Relaxed structures: Fe

One point defect at a time was put into pure Fe: Fe vacancy; C interstitial. The perfect cell has 32 atoms. Its lattice was held, and the atoms relaxed.

A neutral Fe vacancy in Fe (Im-3m), 32-atom cell, spin-polarized, relaxed in PBE (VASP):
{"group": "Fm-3m", "cell": {"a": 11.328}, "sites": [["Fe", "4b", 0, 0, 0.5], ["Fe", "8c", 0.25, 0.25, 0.25], ["Fe", "24d", 0, 0.25, 0.25], ["Fe", "24e", 0, 0, 0.2523], ["Fe", "32f", 0.1212, 0.1212, 0.1212], ["Fe", "32f", 0.1255, 0.1255, 0.3745]]}

A neutral C interstitial in Fe (Im-3m), 32-atom cell, spin-polarized, relaxed in PBE (VASP):
{"group": "I4/mmm", "cell": {"a": 8.01, "c": 11.328}, "sites": [["C", "2a", 0, 0, 0], ["Fe", "4e", 0, 0, 0.1555], ["Fe", "4e", 0, 0, 0.3796], ["Fe", "8g", 0, 0.5, 0.1237], ["Fe", "8i", 0, 0.2464, 0], ["Fe", "8j", 0, 0.2515, 0.5], ["Fe", "16m", 0.2496, 0.2496, 0.1256], ["Fe", "16n", 0, 0.2548, 0.2538]]}
